Relaxed structures: PbAl2TiO6

In PbAl2TiO6 at 10 GPa, every Ti atom was replaced by Zr, Sn or Hf. Each began in the structure of PbAl2TiO6, and the atoms and the lattice relaxed at 10 GPa within its symmetry.

PbAl2ZrO6 (I-42m), at 10 GPa, relaxed in PBE (VASP):
{"group": "I-42m", "cell": {"a": 5.177, "c": 7.557}, "sites": [["Al", "4d", 0, 0.5, 0.25], ["O", "4c", 0, 0.5, 0], ["O", "8i", 0.184, 0.184, 0.7829], ["Pb", "2b", 0, 0, 0.5], ["Zr", "2a", 0, 0, 0]]}

PbAl2SnO6 (I-42m), at 10 GPa, relaxed in PBE (VASP):
{"group": "I-42m", "cell": {"a": 5.252, "c": 7.479}, "sites": [["Al", "4d", 0, 0.5, 0.25], ["O", "4c", 0, 0.5, 0], ["O", "8i", 0.1828, 0.1828, 0.7847], ["Pb", "2b", 0, 0, 0.5], ["Sn", "2a", 0, 0, 0]]}

PbAl2HfO6 (I-42m), at 10 GPa, relaxed in PBE (VASP):
{"group": "I-42m", "cell": {"a": 5.171, "c": 7.541}, "sites": [["Al", "4d", 0, 0.5, 0.25], ["Hf", "2a", 0, 0, 0], ["O", "4c", 0, 0.5, 0], ["O", "8i", 0.1826, 0.1826, 0.7851], ["Pb", "2b", 0, 0, 0.5]]}
